Relaxed structures: Sr2Au6Sn

In Sr2Au6Sn, every Sn atom was replaced by Ge, In or Pb. Each began in the structure of Sr2Au6Sn, and the atoms and the lattice relaxed within its symmetry.

Sr2Au6Sn (Fm-3m), unstable to distortion according to a learned potential, relaxed in PBEsol (VASP):
{"group": "Fm-3m", "cell": {"a": 9.41}, "sites": [["Au", "24e", 0, 0, 0.2861], ["Sn", "4a", 0, 0, 0], ["Sr", "8c", 0.25, 0.25, 0.25]]}

Sr2Au6Sn (Fm-3m), unstable to distortion according to a learned potential, relaxed in MS1 (VASP):
{"group": "Fm-3m", "cell": {"a": 9.452}, "sites": [["Au", "24e", 0, 0, 0.2869], ["Sn", "4a", 0, 0, 0], ["Sr", "8c", 0.25, 0.25, 0.25]]}

Sr2Au6Ge (Fm-3m), unstable to distortion according to a learned potential, relaxed in PBEsol (VASP):
{"group": "Fm-3m", "cell": {"a": 9.213}, "sites": [["Au", "24e", 0, 0, 0.2784], ["Ge", "4a", 0, 0, 0], ["Sr", "8c", 0.25, 0.25, 0.25]]}

Sr2Au6Ge (Fm-3m), unstable to distortion according to a learned potential, relaxed in MS1 (VASP):
{"group": "Fm-3m", "cell": {"a": 9.257}, "sites": [["Au", "24e", 0, 0, 0.2789], ["Ge", "4a", 0, 0, 0], ["Sr", "8c", 0.25, 0.25, 0.25]]}

Sr2Au6In (Fm-3m), unstable to distortion according to a learned potential, relaxed in PBEsol (VASP):
{"group": "Fm-3m", "cell": {"a": 9.406}, "sites": [["Au", "24e", 0, 0, 0.286], ["In", "4a", 0, 0, 0], ["Sr", "8c", 0.25, 0.25, 0.25]]}

Sr2Au6In (Fm-3m), unstable to distortion according to a learned potential, relaxed in MS1 (VASP):
{"group": "Fm-3m", "cell": {"a": 9.465}, "sites": [["Au", "24e", 0, 0, 0.2872], ["In", "4a", 0, 0, 0], ["Sr", "8c", 0.25, 0.25, 0.25]]}

Sr2Au6Pb (Fm-3m), unstable to distortion according to a learned potential, relaxed in PBEsol (VASP):
{"group": "Fm-3m", "cell": {"a": 9.526}, "sites": [["Au", "24e", 0, 0, 0.29], ["Pb", "4a", 0, 0, 0], ["Sr", "8c", 0.25, 0.25, 0.25]]}

Sr2Au6Pb (Fm-3m), unstable to distortion according to a learned potential, relaxed in MS1 (VASP):
{"group": "Fm-3m", "cell": {"a": 9.576}, "sites": [["Au", "24e", 0, 0, 0.2911], ["Pb", "4a", 0, 0, 0], ["Sr", "8c", 0.25, 0.25, 0.25]]}

Sr2Au6Ge (Fm-3m), held on the lattice of Sr2Au6Sn, relaxed in r2SCAN (VASP):
{"group": "Fm-3m", "cell": {"a": 9.512}, "sites": [["Au", "24e", 0, 0, 0.2792], ["Ge", "4a", 0, 0, 0], ["Sr", "8c", 0.25, 0.25, 0.25]]}

Sr2Au6Ge (Fm-3m), held on the lattice of Sr2Au6Sn, relaxed in PBEsol (VASP):
{"group": "Fm-3m", "cell": {"a": 9.411}, "sites": [["Au", "24e", 0, 0, 0.2798], ["Ge", "4a", 0, 0, 0], ["Sr", "8c", 0.25, 0.25, 0.25]]}

Sr2Au6Ge (Fm-3m), held on the lattice of Sr2Au6Sn, relaxed in MS1 (VASP):
{"group": "Fm-3m", "cell": {"a": 9.451}, "sites": [["Au", "24e", 0, 0, 0.2805], ["Ge", "4a", 0, 0, 0], ["Sr", "8c", 0.25, 0.25, 0.25]]}
